Relaxed structures: Mg2Pb3S3Se2

In Mg2Pb3S3Se2, every Mg atom was replaced by Be, Zn, Cd or Hg. Each began in the structure of Mg2Pb3S3Se2, and the atoms and the lattice relaxed within its symmetry.

Mg2Pb3S3Se2 (Imm2), unstable to distortion according to a learned potential, relaxed in PBEsol (VASP):
{"group": "Imm2", "cell": {"a": 4.004, "b": 5.807, "c": 20.405}, "sites": [["Mg", "2a", 0, 0, 0.1995], ["Mg", "2a", 0, 0, 0.9988], ["Pb", "2a", 0, 0, 0.3948], ["Pb", "2a", 0, 0, 0.6048], ["Pb", "2a", 0, 0, 0.802], ["S", "2b", 0, 0.5, 0.2049], ["S", "2b", 0, 0.5, 0.4177], ["S", "2b", 0, 0.5, 0.7797], ["Se", "2b", 0, 0.5, 0.6003], ["Se", "2b", 0, 0.5, 0.9974]]}

Hg2Pb3S3Se2 (Imm2), unstable to distortion according to a learned potential, relaxed in r2SCAN (VASP):
{"group": "Imm2", "cell": {"a": 4.132, "b": 6.013, "c": 20.541}, "sites": [["Hg", "2a", 0, 0, 0.1992], ["Hg", "2a", 0, 0, 0.9983], ["Pb", "2a", 0, 0, 0.3954], ["Pb", "2a", 0, 0, 0.6054], ["Pb", "2a", 0, 0, 0.8007], ["S", "2b", 0, 0.5, 0.2046], ["S", "2b", 0, 0.5, 0.409], ["S", "2b", 0, 0.5, 0.7881], ["Se", "2b", 0, 0.5, 0.6012], ["Se", "2b", 0, 0.5, 0.9981]]}

Cd2Pb3S3Se2 (Imm2), held on the lattice of Mg2Pb3S3Se2, relaxed in PBEsol (VASP):
{"group": "Imm2", "cell": {"a": 4.004, "b": 5.809, "c": 20.4}, "sites": [["Cd", "2a", 0, 0, 0.1991], ["Cd", "2a", 0, 0, 0.9989], ["Pb", "2a", 0, 0, 0.3945], ["Pb", "2a", 0, 0, 0.6051], ["Pb", "2a", 0, 0, 0.802], ["S", "2b", 0, 0.5, 0.2048], ["S", "2b", 0, 0.5, 0.4125], ["S", "2b", 0, 0.5, 0.7848], ["Se", "2b", 0, 0.5, 0.6004], ["Se", "2b", 0, 0.5, 0.9978]]}
